Relaxed structures: FeV2Si2

In FeV2Si2, every Fe atom was replaced by Co, Ni or Cu. Each began in the structure of FeV2Si2, and the atoms and the lattice relaxed within its symmetry.

FeV2Si2 (P4/mbm), spin-polarized, relaxed in r2SCAN (VASP):
{"group": "P4/mbm", "cell": {"a": 6.121, "c": 3.374}, "sites": [["Fe", "2b", 0, 0, 0.5], ["Si", "4h", 0.1343, 0.3657, 0.5], ["V", "4g", 0.169, 0.669, 0]]}

FeV2Si2 (P4/mbm), spin-polarized, relaxed in r2SCAN+rVV10 (VASP):
{"group": "P4/mbm", "cell": {"a": 6.113, "c": 3.365}, "sites": [["Fe", "2b", 0, 0, 0.5], ["Si", "4h", 0.1343, 0.3657, 0.5], ["V", "4g", 0.1692, 0.6692, 0]]}

CoV2Si2 (P4/mbm), spin-polarized, relaxed in PBEsol (VASP):
{"group": "P4/mbm", "cell": {"a": 5.78, "c": 3.686}, "sites": [["Co", "2b", 0, 0, 0.5], ["Si", "4h", 0.1425, 0.3575, 0.5], ["V", "4g", 0.1618, 0.6618, 0]]}

NiV2Si2 (P4/mbm), relaxed in PBEsol (VASP):
{"group": "P4/mbm", "cell": {"a": 5.944, "c": 3.491}, "sites": [["Ni", "2b", 0, 0, 0.5], ["Si", "4h", 0.1369, 0.3631, 0.5], ["V", "4g", 0.168, 0.668, 0]]}

CuV2Si2 (P4/mbm), relaxed in PBEsol (VASP):
{"group": "P4/mbm", "cell": {"a": 6.145, "c": 3.357}, "sites": [["Cu", "2b", 0, 0, 0.5], ["Si", "4h", 0.1334, 0.3666, 0.5], ["V", "4g", 0.168, 0.668, 0]]}

CuV2Si2 (P4/mbm), relaxed in r2SCAN+rVV10 (VASP):
{"group": "P4/mbm", "cell": {"a": 6.153, "c": 3.363}, "sites": [["Cu", "2b", 0, 0, 0.5], ["Si", "4h", 0.1332, 0.3668, 0.5], ["V", "4g", 0.1687, 0.6687, 0]]}
